ZnMnSTe (Cm)

ZnMnSTe was derived from CdMnSTe (R3m; itself made from CdMnTe2 by substitution) by replacing Cd by Zn.

Method
We optimised the atoms and lattice with plane-wave PBEsol in VASP, keeping the symmetry. We then ran the hybrid HSE06 (VASP) on the result.

Computing times, on virtual CPUs of a shared server
Method | k-points | One run
PBEsol (VASP) | 6×4×4 | 2.6 min on 4 CPUs
HSE06 (VASP) | 3×2×2 | 4.2 min on 12 CPUs
One run is the wall time to compute the 8-atom cell from scratch, at fixed geometry with those k-points, plus any analysis of its bands, orbitals and charges, which differs between methods.

Spin-orbit coupling is left out of the properties listed below, though the crystal holds Te. The formation energy's elemental references include antiferromagnetic fcc Mn and the S8 molecule. Bulk ZnMnSTe was computed with one antiparallel order, which can lower its symmetry. At its relaxed geometry under PBEsol, the parallel order ends about 275 meV per magnetic atom higher, and no other order was tried.

Properties
Property | PBEsol | HSE06
Band gap (eV) | 0.04 | 1.01
Formation energy (eV/atom) | −0.341 | n/a
Volume per atom (Å³) | 23.20 | n/a

The PBEsol gap is so narrow that the bands may be crossed or inverted.

Stability
The machine-learned potential PET-OMat-S relaxes the crystal into a higher symmetry, or very nearly so.

Structure
The crystal is monoclinic (Cm). Its 8-atom cell in JSON:
{"lattice_angstrom": [[-3.9802, 0.0, 0.0], [0.0, -2.2219, 6.9405], [0.0, 6.7145, 0.0169]], "species": ["S", "S", "Mn", "Mn", "Zn", "Zn", "Te", "Te"], "fractional": [[0.5, 0.1222, 0.8764], [0.0, 0.1222, 0.3764], [0.0, 0.4597, 0.4864], [0.5, 0.4597, 0.9864], [0.0, 0.0245, 0.0083], [0.5, 0.0244, 0.5082], [0.0, 0.6437, 0.8789], [0.5, 0.6436, 0.3789]]}

Mn has 1 S at 2.34 and 3 Te at 2.57 to 2.62 Å; Zn has 3 S at 2.36 to 2.37 and 1 Te at 2.65 Å.